Relaxed structures: MgScZnIn

In MgScZnIn, one Mg atom in 8 was replaced by Li, Ag or Au. All runs used one cell of 32 atoms, in which the atoms and the lattice relaxed.

MgScZnIn (F-43m), relaxed in r2SCAN:
{"group": "F-43m", "cell": {"a": 6.829}, "sites": [["In", "4c", 0.25, 0.25, 0.25], ["Mg", "4b", 0, 0, 0.5], ["Sc", "4a", 0, 0, 0], ["Zn", "4d", 0.25, 0.25, 0.75]]}

MgScZnIn (F-43m), relaxed in PBEsol:
{"group": "F-43m", "cell": {"a": 6.778}, "sites": [["In", "4c", 0.25, 0.25, 0.25], ["Mg", "4b", 0, 0, 0.5], ["Sc", "4a", 0, 0, 0], ["Zn", "4d", 0.25, 0.25, 0.75]]}

MgScZnIn (F-43m), relaxed in r2SCAN+SOC:
{"group": "F-43m", "cell": {"a": 6.827}, "sites": [["In", "4c", 0.25, 0.25, 0.25], ["Mg", "4b", 0, 0, 0.5], ["Sc", "4a", 0, 0, 0], ["Zn", "4d", 0.25, 0.25, 0.75]]}

MgScZnIn (F-43m), relaxed in HISS:
{"group": "F-43m", "cell": {"a": 6.851}, "sites": [["In", "4c", 0.25, 0.25, 0.25], ["Mg", "4b", 0, 0, 0.5], ["Sc", "4a", 0, 0, 0], ["Zn", "4d", 0.25, 0.25, 0.75]]}

MgScZnIn (F-43m), relaxed in HSE06:
{"group": "F-43m", "cell": {"a": 6.863}, "sites": [["In", "4c", 0.25, 0.25, 0.25], ["Mg", "4b", 0, 0, 0.5], ["Sc", "4a", 0, 0, 0], ["Zn", "4d", 0.25, 0.25, 0.75]]}

Li substituting for Mg in MgScZnIn (F-43m), 1 in 8, relaxed in r2SCAN:
{"group": "F-43m", "cell": {"a": 13.629}, "sites": [["In", "16e", 0.1243, 0.1243, 0.3757], ["In", "16e", 0.1285, 0.1285, 0.8715], ["Li", "4d", 0.25, 0.25, 0.75], ["Mg", "4c", 0.25, 0.25, 0.25], ["Mg", "24f", 0, 0, 0.249], ["Sc", "4a", 0, 0, 0], ["Sc", "4b", 0, 0, 0.5], ["Sc", "24g", 0.0023, 0.25, 0.25], ["Zn", "16e", 0.1241, 0.1241, 0.1241], ["Zn", "16e", 0.128, 0.128, 0.628]]}

Li substituting for Mg in MgScZnIn (F-43m), 1 in 8, relaxed in PBEsol:
{"group": "F-43m", "cell": {"a": 13.525}, "sites": [["In", "16e", 0.1243, 0.1243, 0.3757], ["In", "16e", 0.1288, 0.1288, 0.8712], ["Li", "4d", 0.25, 0.25, 0.75], ["Mg", "4c", 0.25, 0.25, 0.25], ["Mg", "24f", 0, 0, 0.2489], ["Sc", "4a", 0, 0, 0], ["Sc", "4b", 0, 0, 0.5], ["Sc", "24g", 0.0024, 0.25, 0.25], ["Zn", "16e", 0.1242, 0.1242, 0.1242], ["Zn", "16e", 0.1283, 0.1283, 0.6283]]}

Li substituting for Mg in MgScZnIn (F-43m), 1 in 8, relaxed in r2SCAN+SOC:
{"group": "F-43m", "cell": {"a": 13.625}, "sites": [["In", "16e", 0.1243, 0.1243, 0.3757], ["In", "16e", 0.1285, 0.1285, 0.8715], ["Li", "4d", 0.25, 0.25, 0.75], ["Mg", "4c", 0.25, 0.25, 0.25], ["Mg", "24f", 0, 0, 0.249], ["Sc", "4a", 0, 0, 0], ["Sc", "4b", 0, 0, 0.5], ["Sc", "24g", 0.0023, 0.25, 0.25], ["Zn", "16e", 0.1241, 0.1241, 0.1241], ["Zn", "16e", 0.128, 0.128, 0.628]]}

Li substituting for Mg in MgScZnIn (F-43m), 1 in 8, relaxed in HISS:
{"group": "F-43m", "cell": {"a": 13.675}, "sites": [["In", "16e", 0.1244, 0.1244, 0.3756], ["In", "16e", 0.1283, 0.1283, 0.8717], ["Li", "4d", 0.25, 0.25, 0.75], ["Mg", "4c", 0.25, 0.25, 0.25], ["Mg", "24f", 0, 0, 0.2492], ["Sc", "4a", 0, 0, 0], ["Sc", "4b", 0, 0, 0.5], ["Sc", "24g", 0.0023, 0.25, 0.25], ["Zn", "16e", 0.1242, 0.1242, 0.1242], ["Zn", "16e", 0.1284, 0.1284, 0.6284]]}

Li substituting for Mg in MgScZnIn (F-43m), 1 in 8, relaxed in HSE06:
{"group": "F-43m", "cell": {"a": 13.699}, "sites": [["In", "16e", 0.1243, 0.1243, 0.3757], ["In", "16e", 0.1284, 0.1284, 0.8716], ["Li", "4d", 0.25, 0.25, 0.75], ["Mg", "4c", 0.25, 0.25, 0.25], ["Mg", "24f", 0, 0, 0.2492], ["Sc", "4a", 0, 0, 0], ["Sc", "4b", 0, 0, 0.5], ["Sc", "24g", 0.0024, 0.25, 0.25], ["Zn", "16e", 0.1241, 0.1241, 0.1241], ["Zn", "16e", 0.1284, 0.1284, 0.6284]]}

Ag substituting for Mg in MgScZnIn (F-43m), 1 in 8, relaxed in r2SCAN:
{"group": "F-43m", "cell": {"a": 13.63}, "sites": [["Ag", "4d", 0.25, 0.25, 0.75], ["In", "16e", 0.1252, 0.1252, 0.3748], ["In", "16e", 0.1267, 0.1267, 0.8733], ["Mg", "4c", 0.25, 0.25, 0.25], ["Mg", "24f", 0, 0, 0.2499], ["Sc", "4a", 0, 0, 0], ["Sc", "4b", 0, 0, 0.5], ["Sc", "24g", 0.0004, 0.25, 0.25], ["Zn", "16e", 0.1252, 0.1252, 0.1252], ["Zn", "16e", 0.127, 0.127, 0.627]]}

Ag substituting for Mg in MgScZnIn (F-43m), 1 in 8, relaxed in PBEsol:
{"group": "F-43m", "cell": {"a": 13.525}, "sites": [["Ag", "4d", 0.25, 0.25, 0.75], ["In", "16e", 0.1252, 0.1252, 0.3748], ["In", "16e", 0.1268, 0.1268, 0.8732], ["Mg", "4c", 0.25, 0.25, 0.25], ["Mg", "24f", 0, 0, 0.2499], ["Sc", "4a", 0, 0, 0], ["Sc", "4b", 0, 0, 0.5], ["Sc", "24g", 0.0004, 0.25, 0.25], ["Zn", "16e", 0.1253, 0.1253, 0.1253], ["Zn", "16e", 0.1271, 0.1271, 0.6271]]}

Ag substituting for Mg in MgScZnIn (F-43m), 1 in 8, relaxed in r2SCAN+SOC:
{"group": "F-43m", "cell": {"a": 13.626}, "sites": [["Ag", "4d", 0.25, 0.25, 0.75], ["In", "16e", 0.1252, 0.1252, 0.3748], ["In", "16e", 0.1267, 0.1267, 0.8733], ["Mg", "4c", 0.25, 0.25, 0.25], ["Mg", "24f", 0, 0, 0.2499], ["Sc", "4a", 0, 0, 0], ["Sc", "4b", 0, 0, 0.5], ["Sc", "24g", 0.0004, 0.25, 0.25], ["Zn", "16e", 0.1252, 0.1252, 0.1252], ["Zn", "16e", 0.127, 0.127, 0.627]]}

Ag substituting for Mg in MgScZnIn (F-43m), 1 in 8, relaxed in HISS:
{"group": "F-43m", "cell": {"a": 13.681}, "sites": [["Ag", "4d", 0.25, 0.25, 0.75], ["In", "16e", 0.1252, 0.1252, 0.3748], ["In", "16e", 0.1264, 0.1264, 0.8736], ["Mg", "4c", 0.25, 0.25, 0.25], ["Mg", "24f", 0, 0, 0.25], ["Sc", "4a", 0, 0, 0], ["Sc", "4b", 0, 0, 0.5], ["Sc", "24g", 0.0004, 0.25, 0.25], ["Zn", "16e", 0.1251, 0.1251, 0.1251], ["Zn", "16e", 0.1268, 0.1268, 0.6268]]}

Ag substituting for Mg in MgScZnIn (F-43m), 1 in 8, relaxed in HSE06:
{"group": "F-43m", "cell": {"a": 13.706}, "sites": [["Ag", "4d", 0.25, 0.25, 0.75], ["In", "16e", 0.1252, 0.1252, 0.3748], ["In", "16e", 0.1264, 0.1264, 0.8736], ["Mg", "4c", 0.25, 0.25, 0.25], ["Mg", "24f", 0, 0, 0.25], ["Sc", "4a", 0, 0, 0], ["Sc", "4b", 0, 0, 0.5], ["Sc", "24g", 0.0004, 0.25, 0.25], ["Zn", "16e", 0.1251, 0.1251, 0.1251], ["Zn", "16e", 0.1268, 0.1268, 0.6268]]}

Au substituting for Mg in MgScZnIn (F-43m), 1 in 8, relaxed in r2SCAN:
{"group": "F-43m", "cell": {"a": 13.62}, "sites": [["Au", "4d", 0.25, 0.25, 0.75], ["In", "16e", 0.1257, 0.1257, 0.3743], ["In", "16e", 0.1267, 0.1267, 0.8733], ["Mg", "4c", 0.25, 0.25, 0.25], ["Mg", "24f", 0, 0, 0.2502], ["Sc", "4a", 0, 0, 0], ["Sc", "4b", 0, 0, 0.5], ["Sc", "24g", 0.0003, 0.25, 0.75], ["Zn", "16e", 0.1258, 0.1258, 0.1258], ["Zn", "16e", 0.1273, 0.1273, 0.6273]]}

Au substituting for Mg in MgScZnIn (F-43m), 1 in 8, relaxed in PBEsol:
{"group": "F-43m", "cell": {"a": 13.518}, "sites": [["Au", "4d", 0.25, 0.25, 0.75], ["In", "16e", 0.1257, 0.1257, 0.3743], ["In", "16e", 0.1267, 0.1267, 0.8733], ["Mg", "4c", 0.25, 0.25, 0.25], ["Mg", "24f", 0, 0, 0.2502], ["Sc", "4a", 0, 0, 0], ["Sc", "4b", 0, 0, 0.5], ["Sc", "24g", 0.0005, 0.25, 0.75], ["Zn", "16e", 0.1258, 0.1258, 0.1258], ["Zn", "16e", 0.1273, 0.1273, 0.6273]]}

Au substituting for Mg in MgScZnIn (F-43m), 1 in 8, relaxed in r2SCAN+SOC:
{"group": "F-43m", "cell": {"a": 13.612}, "sites": [["Au", "4d", 0.25, 0.25, 0.75], ["In", "16e", 0.1257, 0.1257, 0.3743], ["In", "16e", 0.1268, 0.1268, 0.8732], ["Mg", "4c", 0.25, 0.25, 0.25], ["Mg", "24f", 0, 0, 0.2502], ["Sc", "4a", 0, 0, 0], ["Sc", "4b", 0, 0, 0.5], ["Sc", "24g", 0.0001, 0.25, 0.75], ["Zn", "16e", 0.1258, 0.1258, 0.1258], ["Zn", "16e", 0.1276, 0.1276, 0.6276]]}

Au substituting for Mg in MgScZnIn (F-43m), 1 in 8, relaxed in HISS:
{"group": "F-43m", "cell": {"a": 13.666}, "sites": [["Au", "4d", 0.25, 0.25, 0.75], ["In", "16e", 0.1256, 0.1256, 0.3744], ["In", "16e", 0.1266, 0.1266, 0.8734], ["Mg", "4c", 0.25, 0.25, 0.25], ["Mg", "24f", 0, 0, 0.2502], ["Sc", "4a", 0, 0, 0], ["Sc", "4b", 0, 0, 0.5], ["Sc", "24g", 0, 0.25, 0.75], ["Zn", "16e", 0.1256, 0.1256, 0.1256], ["Zn", "16e", 0.1274, 0.1274, 0.6274]]}

Au substituting for Mg in MgScZnIn (F-43m), 1 in 8, relaxed in HSE06:
{"group": "F-43m", "cell": {"a": 13.692}, "sites": [["Au", "4d", 0.25, 0.25, 0.75], ["In", "16e", 0.1255, 0.1255, 0.3745], ["In", "16e", 0.1266, 0.1266, 0.8734], ["Mg", "4c", 0.25, 0.25, 0.25], ["Mg", "24f", 0, 0, 0.2502], ["Sc", "4a", 0, 0, 0], ["Sc", "4b", 0, 0, 0.5], ["Sc", "24g", 0.0001, 0.25, 0.25], ["Zn", "16e", 0.1255, 0.1255, 0.1255], ["Zn", "16e", 0.1274, 0.1274, 0.6274]]}
